Hexagonal Ca9Te2SeC9 from first principles

This crystal was built from Ca3SeC3 (P-6m2) by replacing 66.7% of the Se by Te in an ordered pattern.

Method
VASP relaxed the cell in r2SCAN, with PBE PAW potentials (C, Ca_sv, Se, Te), a 520 eV cutoff, Gaussian smearing of 0.02 eV. That geometry also served for the hybrid HSE06 (VASP). A copy was also relaxed with PBEsol (VASP).

Computing times, on virtual CPUs of a shared AMD EPYC server
Method | k-points | One run
r2SCAN (VASP) | 4×4×3 | 5.3 min on 2 CPUs
PBEsol (VASP) | 4×4×3 | 4.6 min on 1 CPU
rSCAN (VASP) | 4×4×3 | 4.9 min on 2 CPUs
MGGAC (VASP) | 4×4×3 | 7.9 min on 1 CPU
HSE06 (VASP) | 2×2×2 | 4.5 min on 8 CPUs
DD-RSH-CAM (VASP) | 2×2×2 | 5 min on 8 CPUs
One run is the wall time to compute the 21-atom cell from scratch, at fixed geometry with those k-points, plus any analysis of its bands, orbitals and charges, which differs between methods. One run of DD-RSH-CAM (VASP) leaves out the run for its permittivity.

Spin-orbit coupling is left out of the properties listed below, though the crystal holds Te. The formation energy's elemental references include diamond-cubic C. Optical values are for the mean permittivity over polarisations, from direct transitions, broadened by 0.1 eV or more, and lack excitons, local fields and phonons. They have a k-mesh of their own (6×6×4), which can leave them a few per cent off. For HSE06 they come from the transitions of r2SCAN, all moved by the difference between the direct gaps, which can jump by a few tenths of an eV where that gap changes its k-point or its bands. The onset of absorption is not the band gap. In tests on known crystals, it was typically 23% too low in PBEsol and 8% too low in r2SCAN, but 9% too high with the hybrid HSE06.

Structure
The crystal is hexagonal (P-62m). Its primitive cell in extended XYZ format, in Å:
21
Lattice="0 7.1796 0 -6.2177 -3.5898 0 0 0 9.4614" pbc="T T T"
C -4.133 4.78 0
C -2.073 1.21 0
C -0.012 4.78 0
C -4.125 4.775 1.332
C -2.073 1.22 1.332
C -0.02 4.775 1.332
C -4.125 4.775 8.129
C -2.073 1.22 8.129
C -0.02 4.775 8.129
Ca 0 0 0
Ca -4.145 0 0
Ca -2.073 3.59 0
Ca -0.08 2.439 2.815
Ca -4.065 2.439 2.815
Ca -2.073 5.891 2.815
Ca -0.08 2.439 6.646
Ca -4.065 2.439 6.646
Ca -2.073 5.891 6.646
Te 0 0 4.731
Te -4.145 0 4.731
Se -2.073 3.59 4.731

Properties
Method | Band gap (eV) | Formation energy (eV/atom) | Volume per atom (Å³) | Onset of strong absorption (10 per μm), in eV
r2SCAN | 1.23 | −0.721 | 20.11 | 2.25
HSE06 | 1.68 | n/a | n/a | 2.76
PBEsol | 0.78 | −0.511 | 19.47 | 1.91

In r2SCAN the gap is indirect; the valence edge is mainly C p and Te p; the conduction edge is mainly Ca d.

Stability
At 0 K, PBEsol finds no imaginary vibration at the zone centre.